Crystal record: InGaSn2 (P4/mmm)

The starting structure is a calculated one from the Alexandria database (agm001127257).

How was it computed?
Structure relaxed by r2SCAN in our DFT code. Relaxed separately: PBEsol (our DFT code).

Computing times, on virtual CPUs of a shared AMD EPYC server
Method | k-points | One run
r2SCAN (our DFT code) | 12×12×4 | 36 s on 1 CPU
r2SCAN (VASP) | 12×12×4 | not given
PBEsol (our DFT code) | 12×12×4 | 25 s on 1 CPU
r2SCAN+D3(BJ) (VASP) | 12×12×4 | not given
HSE06 (our DFT code) | 10×10×3 | 55 s on 2 CPUs
HISS (our DFT code) | 10×10×3 | 49 s on 2 CPUs
One run is the wall time to compute the 4-atom cell from scratch, at fixed geometry with those k-points, plus any analysis of its bands, orbitals and charges, which differs between methods.

The plasma energy is the unscreened one, from the bands' slopes on the Fermi surface, which was sampled on a fine grid of its own, and not on the k-mesh. It is not the plasmon's energy, which is shifted by transitions between bands. Among metals that have been measured, Drude fits to optical data mostly come within 10% of such values for simple and noble metals. They are up to about 40% lower for transition metals and their compounds, and lower still for strongly correlated ones. The mean over directions is a root mean square. The product ρλ of resistivity and mean free path follows from the Fermi surface alone, which was sampled on a fine grid of its own, and not on the k-mesh. It assumes one mean free path λ for all electrons, and gives neither ρ nor λ by itself. The smaller it is, the less resistivity a thin film's or wire's surfaces add. As a guide to real films it is rough: among metals that have been measured, fits to resistivity against thickness match it for some, and are larger for most, at times tenfold. The mean over directions is a harmonic one.

Where are the atoms?
The crystal is tetragonal (P4/mmm). Its primitive cell in POSCAR format:
InGaSn2
1.0
3.3732 0 0
0 3.3732 0
0 0 8.7546
Ga In Sn
1 1 2
Direct
0 0 0.5
0 0 0
0.5 0.5 0.2762
0.5 0.5 0.7238

What does the calculation predict?
Property | Method and value
Formation energy (eV/atom) | r2SCAN gives 0.161, PBEsol gives 0.008
Volume per atom (Å³) | r2SCAN gives 24.90, PBEsol gives 24.21
Drude plasma energy (mean over directions), in eV | r2SCAN gives 9.73, PBEsol gives 9.84
Resistivity times mean free path, ρλ (mean over directions), in 10⁻¹⁶ Ω m² | r2SCAN gives 7.72, PBEsol gives 7.34

It has no band gap in r2SCAN. It has none in HSE06 or HISS either.

What is known of its stability?
At 0 K, PBEsol finds an imaginary vibration in a supercell of 128 atoms, which may only come from too few k-points. In r2SCAN it is unstable against its elements.